Relaxed structures: Sr2ScNbO6

In Sr2ScNbO6, every Sc atom was replaced by Y, In or Bi. Each began in the structure of Sr2ScNbO6, and the atoms and the lattice relaxed within its symmetry.

Sr2YNbO6 (P4/mmm), held on the lattice of Sr2ScNbO6, relaxed in PBEsol (VASP):
{"group": "P4/mmm", "cell": {"a": 4.031, "c": 8.109}, "sites": [["Nb", "1d", 0.5, 0.5, 0.5], ["O", "2e", 0, 0.5, 0.5], ["O", "2f", 0, 0.5, 0], ["O", "2h", 0.5, 0.5, 0.2676], ["Sr", "2g", 0, 0, 0.2291], ["Y", "1c", 0.5, 0.5, 0]]}
